Relaxed structures: HfNbIr2O8

In HfNbIr2O8, every Ir atom was replaced by V, Ru or W. Each began in the structure of HfNbIr2O8, and the atoms and the lattice relaxed within its symmetry.

HfNbV2O8 (C2/m), held on the lattice of HfNbIr2O8, spin-polarized, relaxed in PBE (VASP):
{"group": "C2/m", "cell": {"a": 9.372, "b": 6.395, "c": 4.687, "beta": 90.06}, "sites": [["Hf", "2c", 0, 0, 0.5], ["Nb", "2d", 0, 0.5, 0.5], ["O", "4i", 0.1555, 0.5, 0.8013], ["O", "4i", 0.1556, 0, 0.8219], ["O", "8j", 0.0987, 0.2601, 0.3017], ["V", "4e", 0.25, 0.25, 0]]}
